Relaxed structures: B6N3AsP2

Films of B6N3AsP2 with (10-10) faces were cut to different thicknesses. Each has the bulk's composition, and bare surfaces. Indices refer to the conventional cell of the ordered crystal (P31m). On the hexagonal axes of the simpler crystal in which As and P aren't told apart, (10-10) is of the type {11-20}. The in-plane lattice was held at the bulk's, and all atoms relaxed.

The (10-10) surface of B6N3AsP2 (P31m), 4.3 Å film, relaxed in LDA (GPAW):
12
Lattice="4.9988 0 0 0 4.8733 0 0 0 15.9936" pbc="T T F"
P 4.918 1.746 6.263
B 1.448 2.75 6.674
N 1.544 4.153 6.783
B 0.262 4.862 6.984
As 2.574 1.761 7.997
B 4.39 2.639 7.997
N 4.216 4.174 7.997
B 2.468 4.611 7.997
B 0.262 4.862 9.009
N 1.544 4.153 9.211
B 1.448 2.75 9.319
P 4.918 1.746 9.73

The (10-10) surface of B6N3AsP2 (P31m), 8.7 Å film, relaxed in LDA (GPAW):
24
Lattice="4.9988 0 0 0 4.8733 0 0 0 20.3315" pbc="T T F"
P 4.899 1.742 6.133
B 1.349 2.744 6.75
N 1.463 4.15 7.029
B 0.199 0.023 7.086
B 4.318 2.648 7.829
As 2.562 1.782 7.911
N 4.175 4.21 8.051
B 2.483 4.636 8.11
P 0.065 1.833 9.363
B 1.733 2.637 9.516
N 1.724 4.219 9.541
B 0.025 4.708 9.499
B 4.232 2.637 10.815
N 4.223 4.219 10.791
B 2.524 4.708 10.833
P 2.565 1.833 10.969
B 4.982 4.636 12.222
N 1.675 4.21 12.28
As 0.063 1.782 12.421
B 1.819 2.648 12.503
B 2.698 0.023 13.246
N 3.962 4.15 13.302
B 3.848 2.744 13.581
P 2.399 1.742 14.199

The (10-10) surface of B6N3AsP2 (P31m), 13.0 Å film, relaxed in LDA (GPAW):
36
Lattice="4.9988 0 0 0 4.8733 0 0 0 24.6694" pbc="T T F"
P 4.869 1.744 6.161
B 1.323 2.757 6.748
B 0.174 0.03 7.141
N 1.436 4.154 7.073
As 2.534 1.782 7.886
B 4.281 2.654 7.851
N 4.149 4.213 8.116
B 2.458 4.64 8.16
P 0.043 1.839 9.368
B 1.704 2.642 9.48
N 1.703 4.219 9.601
B 0.025 4.715 9.586
B 4.203 2.643 10.816
P 2.556 1.822 10.881
N 4.217 4.218 10.928
B 2.508 4.71 10.944
As 0.061 1.786 12.335
B 1.791 2.65 12.335
N 1.734 4.221 12.335
B 0.03 4.644 12.335
N 4.217 4.218 13.741
B 2.508 4.71 13.726
P 2.556 1.822 13.789
B 4.203 2.643 13.853
N 1.703 4.219 15.068
B 0.025 4.715 15.084
B 1.704 2.642 15.19
P 0.043 1.839 15.302
B 2.458 4.64 16.509
N 4.149 4.213 16.553
As 2.534 1.782 16.783
B 4.281 2.654 16.818
B 0.174 0.03 17.528
N 1.436 4.154 17.597
B 1.323 2.757 17.921
P 4.869 1.744 18.508
